Relaxed structures: LaNiGa3

In LaNiGa3, every Ni atom was replaced by Pd or Ir. Each began in the structure of LaNiGa3, and the atoms and the lattice relaxed within its symmetry.

LaNiGa3 (I4mm), relaxed in SOGGA (VASP):
{"group": "I4mm", "cell": {"a": 4.229, "c": 10.098}, "sites": [["Ga", "2a", 0, 0, 0.4084], ["Ga", "4b", 0, 0.5, 0.2466], ["La", "2a", 0, 0, 0.9995], ["Ni", "2a", 0, 0, 0.6392]]}

LaNiGa3 (I4mm), relaxed in optB88-vdW (SIESTA):
{"group": "I4mm", "cell": {"a": 4.334, "c": 10.267}, "sites": [["Ga", "2a", 0, 0, 0.4099], ["Ga", "4b", 0, 0.5, 0.2454], ["La", "2a", 0, 0, 0.9987], ["Ni", "2a", 0, 0, 0.6408]]}

LaPdGa3 (I4mm), relaxed in PBEsol (our DFT code):
{"group": "I4mm", "cell": {"a": 4.321, "c": 10.466}, "sites": [["Ga", "2a", 0, 0, 0.4018], ["Ga", "4b", 0, 0.5, 0.2534], ["La", "2a", 0, 0, 0.9956], ["Pd", "2a", 0, 0, 0.6361]]}

LaPdGa3 (I4mm), relaxed in SOGGA (VASP):
{"group": "I4mm", "cell": {"a": 4.299, "c": 10.441}, "sites": [["Ga", "2a", 0, 0, 0.4016], ["Ga", "4b", 0, 0.5, 0.2536], ["La", "2a", 0, 0, 0.9958], ["Pd", "2a", 0, 0, 0.6357]]}

LaPdGa3 (I4mm), relaxed in HSE06 (our DFT code):
{"group": "I4mm", "cell": {"a": 4.351, "c": 10.63}, "sites": [["Ga", "2a", 0, 0, 0.4026], ["Ga", "4b", 0, 0.5, 0.2528], ["La", "2a", 0, 0, 0.9958], ["Pd", "2a", 0, 0, 0.6362]]}

LaPdGa3 (I4mm), relaxed in optB88-vdW (SIESTA):
{"group": "I4mm", "cell": {"a": 4.406, "c": 10.634}, "sites": [["Ga", "2a", 0, 0, 0.4018], ["Ga", "4b", 0, 0.5, 0.2528], ["La", "2a", 0, 0, 0.9971], ["Pd", "2a", 0, 0, 0.6357]]}

LaIrGa3 (I4mm), relaxed in SOGGA (VASP):
{"group": "I4mm", "cell": {"a": 4.274, "c": 10.504}, "sites": [["Ga", "2a", 0, 0, 0.4022], ["Ga", "4b", 0, 0.5, 0.2525], ["Ir", "2a", 0, 0, 0.6322], ["La", "2a", 0, 0, 0.0008]]}

LaIrGa3 (I4mm), relaxed in optB88-vdW (SIESTA):
{"group": "I4mm", "cell": {"a": 4.384, "c": 10.659}, "sites": [["Ga", "2a", 0, 0, 0.4034], ["Ga", "4b", 0, 0.5, 0.2513], ["Ir", "2a", 0, 0, 0.6333], ["La", "2a", 0, 0, 0.0008]]}

LaIrGa3 (I4mm), held on the lattice of LaNiGa3, relaxed in r2SCAN (our DFT code):
{"group": "I4mm", "cell": {"a": 4.282, "c": 10.216}, "sites": [["Ga", "2a", 0, 0, 0.3996], ["Ga", "4b", 0, 0.5, 0.253], ["Ir", "2a", 0, 0, 0.6338], ["La", "2a", 0, 0, 0.0008]]}

LaIrGa3 (I4mm), held on the lattice of LaNiGa3, relaxed in PBEsol (our DFT code):
{"group": "I4mm", "cell": {"a": 4.251, "c": 10.12}, "sites": [["Ga", "2a", 0, 0, 0.3984], ["Ga", "4b", 0, 0.5, 0.2537], ["Ir", "2a", 0, 0, 0.633], ["La", "2a", 0, 0, 0.0014]]}

LaIrGa3 (I4mm), held on the lattice of LaNiGa3, relaxed in SOGGA (VASP):
{"group": "I4mm", "cell": {"a": 4.229, "c": 10.097}, "sites": [["Ga", "2a", 0, 0, 0.3981], ["Ga", "4b", 0, 0.5, 0.254], ["Ir", "2a", 0, 0, 0.6325], ["La", "2a", 0, 0, 0.0016]]}

LaIrGa3 (I4mm), held on the lattice of LaNiGa3, relaxed in HSE06 (our DFT code):
{"group": "I4mm", "cell": {"a": 4.287, "c": 10.245}, "sites": [["Ga", "2a", 0, 0, 0.4018], ["Ga", "4b", 0, 0.5, 0.2521], ["Ir", "2a", 0, 0, 0.635], ["La", "2a", 0, 0, 0.9992]]}

LaIrGa3 (I4mm), held on the lattice of LaNiGa3, relaxed in optB88-vdW (SIESTA):
{"group": "I4mm", "cell": {"a": 4.334, "c": 10.265}, "sites": [["Ga", "2a", 0, 0, 0.3992], ["Ga", "4b", 0, 0.5, 0.253], ["Ir", "2a", 0, 0, 0.6338], ["La", "2a", 0, 0, 0.0013]]}
